Relaxed structures: AgO

The amount of N in AgO was varied, by putting it in place of one O atom in cells of 32, 16 and 8 atoms. In each cell the atoms and the lattice relaxed.

N substituting for O in AgO (P42/mmc), 6.25% N, relaxed in r2SCAN (VASP):
{"group": "I-42m", "cell": {"a": 9.127, "c": 11.092}, "sites": [["Ag", "8i", 0.1231, 0.1231, 0.3788], ["Ag", "8i", 0.1259, 0.1259, 0.8748], ["Ag", "16j", 0.1246, 0.3747, 0.1257], ["N", "2b", 0, 0, 0.5], ["O", "2a", 0, 0, 0], ["O", "4c", 0, 0.5, 0], ["O", "4d", 0, 0.5, 0.25], ["O", "4e", 0, 0, 0.2529], ["O", "8i", 0.2469, 0.2469, 0.2511], ["O", "8i", 0.2483, 0.2483, 0.501]]}

N substituting for O in AgO (P42/mmc), 6.25% N, relaxed in PBEsol (VASP):
{"group": "I-42m", "cell": {"a": 9.105, "c": 10.945}, "sites": [["Ag", "8i", 0.1228, 0.1228, 0.8788], ["Ag", "8i", 0.126, 0.126, 0.3751], ["Ag", "16j", 0.1247, 0.3747, 0.6258], ["N", "2a", 0, 0, 0], ["O", "2b", 0, 0, 0.5], ["O", "4c", 0, 0.5, 0], ["O", "4d", 0, 0.5, 0.25], ["O", "4e", 0, 0, 0.2483], ["O", "8i", 0.2468, 0.2468, 0.7515], ["O", "8i", 0.2482, 0.2482, 0.0012]]}

N substituting for O in AgO (P42/mmc), 12.5% N, relaxed in r2SCAN (VASP):
{"group": "I-4m2", "cell": {"a": 6.445, "c": 11.069}, "sites": [["Ag", "8i", 0, 0.2503, 0.3716], ["Ag", "8i", 0, 0.252, 0.8764], ["N", "2c", 0, 0.5, 0.25], ["O", "2a", 0, 0, 0], ["O", "2b", 0, 0, 0.5], ["O", "2d", 0, 0.5, 0.75], ["O", "4e", 0, 0, 0.2485], ["O", "4f", 0, 0.5, 0.0045]]}

N substituting for O in AgO (P42/mmc), 12.5% N, relaxed in PBEsol (VASP):
{"group": "I-4m2", "cell": {"a": 6.427, "c": 10.928}, "sites": [["Ag", "8i", 0, 0.2509, 0.3718], ["Ag", "8i", 0, 0.2515, 0.8761], ["N", "2c", 0, 0.5, 0.25], ["O", "2a", 0, 0, 0], ["O", "2b", 0, 0, 0.5], ["O", "2d", 0, 0.5, 0.75], ["O", "4e", 0, 0, 0.2486], ["O", "4f", 0, 0.5, 0.0033]]}

N substituting for O in AgO (P42/mmc), 25% N, relaxed in r2SCAN (VASP):
{"group": "I-42m", "cell": {"a": 4.537, "c": 11.052}, "sites": [["Ag", "8i", 0.2466, 0.2466, 0.6229], ["N", "2b", 0, 0, 0.5], ["O", "2a", 0, 0, 0], ["O", "4e", 0, 0, 0.2493]]}

N substituting for O in AgO (P42/mmc), 25% N, relaxed in PBEsol (VASP):
{"group": "I-42m", "cell": {"a": 4.52, "c": 10.921}, "sites": [["Ag", "8i", 0.2461, 0.2461, 0.8772], ["N", "2a", 0, 0, 0], ["O", "2b", 0, 0, 0.5], ["O", "4e", 0, 0, 0.2516]]}
